Relaxed structures: CdCr2S4

In CdCr2S4, every S atom was replaced by O, Se or Te. Each began in the structure of CdCr2S4, and the atoms and the lattice relaxed within its symmetry.

CdCr2O4 (Fd-3m), spin-polarized, relaxed in PBEsol:
{"group": "Fd-3m", "origin": 2, "cell": {"a": 8.573}, "sites": [["Cd", "8a", 0.125, 0.125, 0.125], ["Cr", "16d", 0, 0, 0.5], ["O", "32e", 0.019, 0.019, 0.731]]}
